Relaxed structures: TiVCu3In3

One point defect at a time was put into TiVCu3In3: Ti vacancy; V vacancy. The perfect cell has 32 atoms. Its lattice was held, and the atoms relaxed.

A neutral Ti vacancy in TiVCu3In3 (P4mm), 32-atom cell, spin-polarized, relaxed in PBEsol (VASP) (doubtful):
{"group": "I4mm", "cell": {"a": 8.504, "c": 14.133}, "sites": [["Cu", "8c", 0.2486, 0.2486, 0.7315], ["Cu", "8d", 0, 0.2234, 0.1395], ["Cu", "8d", 0, 0.2294, 0.6359], ["In", "8c", 0.246, 0.246, 0.0282], ["In", "8d", 0, 0.2485, 0.8644], ["In", "8d", 0, 0.2587, 0.3614], ["Ti", "2a", 0, 0, 0.5014], ["Ti", "4b", 0, 0.5, 0.015], ["V", "2a", 0, 0, 0.2504], ["V", "2a", 0, 0, 0.7416], ["V", "4b", 0, 0.5, 0.214]]}

A neutral V vacancy in TiVCu3In3 (P4mm), 32-atom cell, spin-polarized, relaxed in PBEsol (VASP):
{"group": "I4mm", "cell": {"a": 8.504, "c": 14.133}, "sites": [["Cu", "8c", 0.2385, 0.2385, 0.7316], ["Cu", "8d", 0, 0.2104, 0.1494], ["Cu", "8d", 0, 0.2221, 0.6332], ["In", "8c", 0.2462, 0.2462, 0.0299], ["In", "8d", 0, 0.2424, 0.3477], ["In", "8d", 0, 0.2628, 0.8646], ["Ti", "2a", 0, 0, 0.0008], ["Ti", "2a", 0, 0, 0.4969], ["Ti", "4b", 0, 0.5, 0.0282], ["V", "2a", 0, 0, 0.7514], ["V", "4b", 0, 0.5, 0.2174]]}
